Computed properties of FeMn2Pt3 (P3m1)

This crystal was derived from FeCo2Pd3 (P3m1; itself made from Co by substitution) by replacing Pd by Pt, then replacing Co by Mn.

How was it computed?
We optimised the atoms and lattice with plane-wave PBEsol in our DFT code, keeping the symmetry. For comparison we relaxed it with the hybrid HSE06 (our DFT code) and the machine-learned potential MACE-MPA-0.

Computing times, on virtual CPUs of a shared AMD EPYC server
Method | k-points | One run
PBEsol (our DFT code) | 17×17×3 | 2.1 min on 2 CPUs
r2SCAN (VASP) | 17×17×3 | not given
HSE06 (our DFT code) | 14×14×3 | 96 s on 16 CPUs
MACE-MPA-0 | n/a | under 1 s on 1 CPU
PBEsol+DMFT (w2dynamics) | 14×14×4 | not given
One run is the wall time to compute the 6-atom cell from scratch, at fixed geometry with those k-points, plus any analysis of its bands, orbitals and charges, which differs between methods. DMFT's k-points and times are for primitive cells, which can have fewer atoms, and one run covers its bands and all the iterations of its loop.

The formation energy's elemental references include antiferromagnetic fcc Mn. HSE06 tends to make a metal's bands too wide and its moments too large, so a GGA is often nearer to measurement. The density of states is a broadened average over interpolated bands, and can be 20% or more from the value at the Fermi level itself. Bulk FeMn2Pt3 was computed with parallel spins. At its relaxed geometry under PBEsol, the lower of two antiparallel starts ends about 105 meV per magnetic atom lower, so the moment, gap and stability given are not the ground state's.

Where are the atoms?
The crystal is trigonal, P3m1 (No. 156), with a = 2.749 Å, c = 12.870 Å. Its sites are Fe 1c (2/3, 1/3, 0.8396); Mn 1a (0, 0, 0.9949), 1c (2/3, 1/3, 0.3298); Pt 1b (1/3, 2/3, 0.6800), 1a (0, 0, 0.4932), 1b (1/3, 2/3, 0.1625).

What does the calculation predict?
Property | PBEsol | HSE06 | MACE-MPA-0
Formation energy (eV/atom) | −0.005 | −0.347 | −0.126
Spin moment per atom (μB) | 1.77 | 2.10 | n/a
Volume per atom (Å³) | 14.03 | 15.05 | 14.49
Bulk modulus (GPa) | n/a | n/a | 147
Density of states at E_F (states/eV per atom) | 1.06 | 0.43 | n/a

It has no band gap in PBEsol, and the states at the Fermi level are mainly Mn d and Pt d. It has none in HSE06 either. Dynamical mean-field theory (PBEsol+DMFT in w2dynamics; U = 6.6 eV and J = 0.82 eV on Fe d; U = 6 eV and J = 0.76 eV on Mn d) describes the paramagnet at 600 K. Such results depend on U and J. The paramagnet is a bad metal, in which d electrons of Mn scatter too strongly to form quasiparticles, so it has no mass enhancement. It has unscreened d moments of up to 3.7 μB.

What is known of its stability?
At 0 K, MACE-MPA-0 finds no imaginary vibration in a supercell of 24 atoms.